Relaxed structures: TiAu

Biaxial strain was applied to TiAu in the (100) plane. Positive strain is tensile. The atoms and the rest of the lattice relaxed, so that the only stress is the imposed one.

TiAu (Pmma), spin-polarized, relaxed in LDA (VASP):
{"group": "Pmma", "cell": {"a": 4.587, "b": 2.807, "c": 4.906}, "sites": [["Au", "2f", 0.25, 0.5, 0.3214], ["Ti", "2e", 0.25, 0, 0.8167]]}

TiAu (Pmma), -1% biaxial strain in the (100) plane, spin-polarized, relaxed in r2SCAN (our DFT code):
{"group": "Pmma", "cell": {"a": 4.638, "b": 2.932, "c": 4.892}, "sites": [["Au", "2f", 0.25, 0.5, 0.3246], ["Ti", "2e", 0.25, 0, 0.8205]]}

TiAu (Pmma), -1% biaxial strain in the (100) plane, spin-polarized, relaxed in PBEsol (our DFT code):
{"group": "Pmma", "cell": {"a": 4.639, "b": 2.837, "c": 4.875}, "sites": [["Au", "2f", 0.25, 0.5, 0.3205], ["Ti", "2e", 0.25, 0, 0.8155]]}

TiAu (Pmma), -1% biaxial strain in the (100) plane, spin-polarized, relaxed in LDA (VASP) (doubtful):
{"group": "Pmma", "cell": {"a": 4.627, "b": 2.779, "c": 4.857}, "sites": [["Au", "2f", 0.25, 0.5, 0.3207], ["Ti", "2e", 0.25, 0, 0.8162]]}

TiAu (Pmma), -1% biaxial strain in the (100) plane, spin-polarized, relaxed in HSE06 (our DFT code):
{"group": "Pmma", "cell": {"a": 4.639, "b": 2.936, "c": 4.9}, "sites": [["Au", "2f", 0.25, 0.5, 0.3265], ["Ti", "2e", 0.25, 0, 0.8222]]}

TiAu (Pmma), -2% biaxial strain in the (100) plane, spin-polarized, relaxed in r2SCAN (our DFT code):
{"group": "Pmma", "cell": {"a": 4.67, "b": 2.902, "c": 4.842}, "sites": [["Au", "2f", 0.25, 0.5, 0.3243], ["Ti", "2e", 0.25, 0, 0.8204]]}

TiAu (Pmma), -2% biaxial strain in the (100) plane, spin-polarized, relaxed in PBEsol (our DFT code):
{"group": "Pmma", "cell": {"a": 4.679, "b": 2.809, "c": 4.826}, "sites": [["Au", "2f", 0.25, 0.5, 0.3197], ["Ti", "2e", 0.25, 0, 0.815]]}

TiAu (Pmma), -2% biaxial strain in the (100) plane, spin-polarized, relaxed in LDA (VASP) (doubtful):
{"group": "Pmma", "cell": {"a": 4.668, "b": 2.751, "c": 4.808}, "sites": [["Au", "2f", 0.25, 0.5, 0.3199], ["Ti", "2e", 0.25, 0, 0.816]]}

TiAu (Pmma), -2% biaxial strain in the (100) plane, spin-polarized, relaxed in HSE06 (our DFT code):
{"group": "Pmma", "cell": {"a": 4.668, "b": 2.907, "c": 4.85}, "sites": [["Au", "2f", 0.25, 0.5, 0.3267], ["Ti", "2e", 0.25, 0, 0.8227]]}

TiAu (Pmma), -3% biaxial strain in the (100) plane, spin-polarized, relaxed in r2SCAN (our DFT code):
{"group": "Pmma", "cell": {"a": 4.702, "b": 2.873, "c": 4.793}, "sites": [["Au", "2f", 0.25, 0.5, 0.324], ["Ti", "2e", 0.25, 0, 0.8202]]}

TiAu (Pmma), -3% biaxial strain in the (100) plane, spin-polarized, relaxed in PBEsol (our DFT code):
{"group": "Pmma", "cell": {"a": 4.722, "b": 2.78, "c": 4.777}, "sites": [["Au", "2f", 0.25, 0.5, 0.3185], ["Ti", "2e", 0.25, 0, 0.8141]]}

TiAu (Pmma), -3% biaxial strain in the (100) plane, spin-polarized, relaxed in LDA (VASP):
{"group": "Pmma", "cell": {"a": 4.709, "b": 2.723, "c": 4.759}, "sites": [["Au", "2f", 0.25, 0.5, 0.3193], ["Ti", "2e", 0.25, 0, 0.8158]]}

TiAu (Pmma), -3% biaxial strain in the (100) plane, spin-polarized, relaxed in HSE06 (our DFT code):
{"group": "Pmma", "cell": {"a": 4.698, "b": 2.877, "c": 4.801}, "sites": [["Au", "2f", 0.25, 0.5, 0.3268], ["Ti", "2e", 0.25, 0, 0.8232]]}

TiAu (Pmma), -3% biaxial strain in the (100) plane, other dimensions held, spin-polarized, relaxed in r2SCAN (our DFT code):
{"group": "Pmma", "cell": {"a": 4.607, "b": 2.873, "c": 4.793}, "sites": [["Au", "2f", 0.25, 0.5, 0.3242], ["Ti", "2e", 0.25, 0, 0.8206]]}

TiAu (Pmma), -3% biaxial strain in the (100) plane, other dimensions held, spin-polarized, relaxed in PBEsol (our DFT code):
{"group": "Pmma", "cell": {"a": 4.602, "b": 2.78, "c": 4.777}, "sites": [["Au", "2f", 0.25, 0.5, 0.3207], ["Ti", "2e", 0.25, 0, 0.8171]]}

TiAu (Pmma), -3% biaxial strain in the (100) plane, other dimensions held, spin-polarized, relaxed in LDA (VASP) (doubtful):
{"group": "Pmma", "cell": {"a": 4.587, "b": 2.723, "c": 4.759}, "sites": [["Au", "2f", 0.25, 0.5, 0.3214], ["Ti", "2e", 0.25, 0, 0.8187]]}

TiAu (Pmma), -3% biaxial strain in the (100) plane, other dimensions held, spin-polarized, relaxed in HSE06 (our DFT code):
{"group": "Pmma", "cell": {"a": 4.61, "b": 2.877, "c": 4.801}, "sites": [["Au", "2f", 0.25, 0.5, 0.3269], ["Ti", "2e", 0.25, 0, 0.8236]]}
